Relaxed structures: Mg2Cd2HgS5

In Mg2Cd2HgS5, every S atom was replaced by Se or Te. Each began in the structure of Mg2Cd2HgS5, and the atoms and the lattice relaxed within its symmetry.

Mg2Cd2HgSe5 (R3m), held on the lattice of Mg2Cd2HgS5, relaxed in PBEsol (VASP):
{"group": "R3m", "cell": {"a": 4.087, "c": 49.827}, "sites": [["Cd", "3a", 0, 0, 0.0002], ["Cd", "3a", 0, 0, 0.4019], ["Hg", "3a", 0, 0, 0.597], ["Mg", "3a", 0, 0, 0.1991], ["Mg", "3a", 0, 0, 0.8023], ["Se", "3a", 0, 0, 0.1497], ["Se", "3a", 0, 0, 0.3513], ["Se", "3a", 0, 0, 0.5459], ["Se", "3a", 0, 0, 0.7531], ["Se", "3a", 0, 0, 0.9495]]}
